Tetragonal TiRu4 from first principles

This crystal was modelled from TiCu4 (I4/m) by replacing Cu by Ru.

Structure relaxed by r2SCAN in our DFT code. Relaxed separately: PBEsol (our DFT code).

Computing times, on virtual CPUs of a shared AMD EPYC server
Method | k-points | One run
r2SCAN (our DFT code) | 12×12×12 | 75 s on 1 CPU
PBEsol (our DFT code) | 12×12×12 | 40 s on 1 CPU
LAK (VASP) | 12×12×12 | not given
mBEEF (VASP) | 12×12×12 | not given
HSEsol (our DFT code) | 10×10×10 | 48 s on 8 CPUs
HSE06 (our DFT code) | 10×10×10 | 31 s on 8 CPUs
One run is the wall time to compute the 5-atom cell from scratch, at fixed geometry with those k-points, plus any analysis of its bands, orbitals and charges, which differs between methods.

The plasma energy is the unscreened one, from the bands' slopes on the Fermi surface, which was sampled on a fine grid of its own, and not on the k-mesh. It is not the plasmon's energy, which is shifted by transitions between bands. Among metals that have been measured, Drude fits to optical data mostly come within 10% of such values for simple and noble metals. They are up to about 40% lower for transition metals and their compounds, and lower still for strongly correlated ones. The mean over directions is a root mean square. The resistivity is only the part that phonons cause in a perfect, ordered crystal, by the Boltzmann equation with harmonic phonons and no thermal expansion. In tests, half of 74 compounds measured 1.1 to 2 times r2SCAN's value, or 1.2 to 2.1 times PBEsol's, in part from their defects. A quarter measured more, carbides often several times as much, and a few about a third less than was computed. With a mean free path under about 3 nm a real metal's resistivity begins to saturate. That is left out, and may be why PBEsol puts titanium's and vanadium's about 25% high. Vanadium's is 60% high in r2SCAN, which makes its coupling too strong. The mean over directions is the inverse of the mean conductivity, and is near a polycrystal's value.

The crystal is tetragonal (I4/m). Its primitive cell in JSON:
{"lattice_angstrom": [[-3.0364, 3.0364, 1.8996], [3.0364, -3.0364, 1.8996], [3.0364, 3.0364, -1.8996]], "species": ["Ti", "Ru", "Ru", "Ru", "Ru"], "fractional": [[0.0, 0.0, 0.0], [0.1906, 0.4045, 0.5951], [0.8094, 0.5955, 0.4049], [0.5955, 0.1906, 0.786], [0.4045, 0.8094, 0.214]]}

Formation energy (eV/atom): r2SCAN gives −0.127, PBEsol gives −0.106
Volume per atom (Å³): r2SCAN gives 14.01, PBEsol gives 13.79
Resistivity from phonons at 300 K (mean over directions), in μΩ cm: r2SCAN gives 42.4, PBEsol gives 37.0
Drude plasma energy (mean over directions), in eV: r2SCAN gives 5.27, PBEsol gives 5.36

It has no band gap in r2SCAN, and the states at the Fermi level are mainly Ru d. It has none in HSEsol or HSE06 either.

At 0 K, r2SCAN finds no imaginary vibration in a supercell of 320 atoms.